Tetragonal Y2ZnGa3Al4 from first principles

This crystal was built from La2ZnGa3Al4 (P-4m2) by replacing La by Y.

The geometry is from r2SCAN (500 eV cutoff) under symmetry constraints. Values from PBEsol and the machine-learned potential PET-OMAD-S follow a separate relaxation.

Computing times, on virtual CPUs of a shared Intel Xeon server
Method | k-points | One run
r2SCAN | 8×8×3 | 82 s on 1 CPU
PBEsol | 8×8×3 | 46 s on 1 CPU
r2SCAN+SOC | 8×8×3 | 2.1 min on 2 CPUs
HISS | 8×8×3 | 2.5 min on 4 CPUs
HSE06 | 8×8×3 | 2.3 min on 4 CPUs
PET-OMAD-S | n/a | under 1 s on 1 CPU
One run is the wall time to compute the 10-atom cell from scratch, at fixed geometry with those k-points, plus any analysis of its bands, orbitals and charges, which differs between methods.

The density of states is a broadened average over interpolated bands, and can be 20% or more from the value at the Fermi level itself.

The crystal is tetragonal (P-4m2). Its primitive cell in POSCAR format:
Y2ZnGa3Al4
1.0
4.1603 0 0
0 4.1603 0
0 0 10.8971
Al Zn Ga Y
4 1 3 2
Direct
0.5 0.5 0.5
0 0 0.5
0 0.5 0.8656
0.5 0 0.1344
0 0 0
0.5 0.5 0
0 0.5 0.6416
0.5 0 0.3584
0 0.5 0.2458
0.5 0 0.7542

At 0 K, PBEsol finds a vibration that is very soft or unstable.

Formation energy (eV/atom): r2SCAN gives −0.404, PBEsol gives −0.372, PET-OMAD-S gives −0.372
Volume per atom (Å³): r2SCAN gives 18.86, PBEsol gives 18.58, PET-OMAD-S gives 18.56
Density of states at E_F (states/eV per atom): r2SCAN gives 0.39, PBEsol gives 0.43
Highest phonon at Γ (cm⁻¹): PBEsol gives 365, PET-OMAD-S gives 367

It has no band gap in r2SCAN. It has none in HISS or HSE06 either.